Relaxed structures: Ta4Mo3

One point defect at a time was put into Ta4Mo3: Mo vacancy (site 2 of 2); Ta vacancy (8-fold site). The perfect cell has 35 atoms. Its lattice was held, and the atoms relaxed.

A neutral Mo vacancy (site 2 of 2) in Ta4Mo3 (I4/mmm), 35-atom cell, relaxed in r2SCAN:
{"group": "I4", "cell": {"a": 7.213, "c": 22.625}, "sites": [["Mo", "2a", 0, 0, 0.4576], ["Mo", "2a", 0, 0, 0.6], ["Mo", "8c", 0.0989, 0.6998, 0.2422], ["Mo", "8c", 0.1006, 0.699, 0.9574], ["Mo", "8c", 0.1011, 0.6993, 0.1005], ["Ta", "2a", 0, 0, 0.0295], ["Ta", "2a", 0, 0, 0.1706], ["Ta", "2a", 0, 0, 0.3113], ["Ta", "2a", 0, 0, 0.8904], ["Ta", "8c", 0.0968, 0.7039, 0.8097], ["Ta", "8c", 0.098, 0.7029, 0.6716], ["Ta", "8c", 0.0999, 0.6996, 0.5297], ["Ta", "8c", 0.102, 0.6994, 0.3885]]}

A neutral Mo vacancy (site 2 of 2) in Ta4Mo3 (I4/mmm), 35-atom cell, relaxed in PBEsol:
{"group": "I4", "cell": {"a": 7.165, "c": 22.469}, "sites": [["Mo", "2a", 0, 0, 0.4576], ["Mo", "2a", 0, 0, 0.6], ["Mo", "8c", 0.0983, 0.6999, 0.2422], ["Mo", "8c", 0.1007, 0.699, 0.9573], ["Mo", "8c", 0.1009, 0.6993, 0.1005], ["Ta", "2a", 0, 0, 0.0295], ["Ta", "2a", 0, 0, 0.1706], ["Ta", "2a", 0, 0, 0.3116], ["Ta", "2a", 0, 0, 0.89], ["Ta", "8c", 0.0969, 0.7042, 0.8099], ["Ta", "8c", 0.098, 0.7033, 0.6717], ["Ta", "8c", 0.1, 0.6996, 0.5298], ["Ta", "8c", 0.1017, 0.6993, 0.3882]]}

A neutral Ta vacancy (8-fold site) in Ta4Mo3 (I4/mmm), 35-atom cell, relaxed in r2SCAN:
{"group": "I4", "cell": {"a": 7.213, "c": 22.625}, "sites": [["Mo", "2a", 0, 0, 0.4574], ["Mo", "2a", 0, 0, 0.6004], ["Mo", "2a", 0, 0, 0.7424], ["Mo", "8c", 0.0965, 0.7061, 0.0983], ["Mo", "8c", 0.0969, 0.7046, 0.959], ["Mo", "8c", 0.1002, 0.6993, 0.2417], ["Ta", "2a", 0, 0, 0.1711], ["Ta", "2a", 0, 0, 0.3111], ["Ta", "2a", 0, 0, 0.8893], ["Ta", "8c", 0.0952, 0.701, 0.5294], ["Ta", "8c", 0.1003, 0.6996, 0.8116], ["Ta", "8c", 0.1019, 0.6995, 0.3894], ["Ta", "8c", 0.1021, 0.6996, 0.6704]]}

A neutral Ta vacancy (8-fold site) in Ta4Mo3 (I4/mmm), 35-atom cell, relaxed in PBEsol:
{"group": "I4", "cell": {"a": 7.165, "c": 22.469}, "sites": [["Mo", "2a", 0, 0, 0.4574], ["Mo", "2a", 0, 0, 0.6003], ["Mo", "2a", 0, 0, 0.7424], ["Mo", "8c", 0.0968, 0.7053, 0.0984], ["Mo", "8c", 0.0972, 0.7038, 0.9589], ["Mo", "8c", 0.1002, 0.6995, 0.2417], ["Ta", "2a", 0, 0, 0.1708], ["Ta", "2a", 0, 0, 0.3113], ["Ta", "2a", 0, 0, 0.8893], ["Ta", "8c", 0.0962, 0.7005, 0.5294], ["Ta", "8c", 0.1004, 0.7, 0.812], ["Ta", "8c", 0.1014, 0.6993, 0.3892], ["Ta", "8c", 0.1017, 0.6994, 0.6704]]}
